NbPbSi2C2Sn2 (Pm)

NbPbSi2C2Sn2 was derived from GeSiCSn (Pmn21; itself made from SiC by substitution) by replacing Ge by Pb, then making a 1 + 1 superlattice of Pb and Nb (001) planes (on the ordered crystal's own axes).

The geometry is from PBEsol (GPAW, 550 eV cutoff) under symmetry constraints. Values from SCAN (VASP) follow a separate relaxation.

Computing times, on virtual CPUs of a shared server
Method | k-points | One run
PBEsol (GPAW) | 12×7×4 | 2.8 min on 6 CPUs
SCAN (VASP) | 12×7×4 | not given
One run is the wall time to compute the 8-atom cell from scratch, at fixed geometry with those k-points, plus any analysis of its bands, orbitals and charges, which differs between methods.

An atom moved by 1.0 Å as the cell relaxed, so its bonds may not be those that it was built with. The cell's proportions changed by 33% as it relaxed. The density of states is a broadened average over interpolated bands, and can be 20% or more from the value at the Fermi level itself. The formation energy's elemental references include diamond-cubic C.

Monoclinic, Pm (No. 6), with a = 4.409 Å, b = 3.122 Å, c = 10.254 Å, β = 96.6°
C 1a (0.899, 0, 0.9388), 1b (0.421, 1/2, 0.0678)
Si 1b (0.671, 1/2, 0.9381), 1a (0.196, 0, 0.0962)
Nb 1a (0.200, 0, 0.3686)
Pb 1b (0.730, 1/2, 0.5569)
Sn 1b (0.689, 1/2, 0.2622), 1a (0.193, 0, 0.7715)

Method | Formation energy (eV/atom) | Volume per atom (Å³) | Density of states within 0.4 eV of E_F (states/eV per atom)
PBEsol | 0.257 | 17.53 | 0.33
SCAN | 0.255 | 18.53 | 0.27

It has no band gap in PBEsol. The machine-learned potential MACE-MPA-0 has no result, as it relaxes the crystal to another structure.

In PBEsol it is unstable against its elements.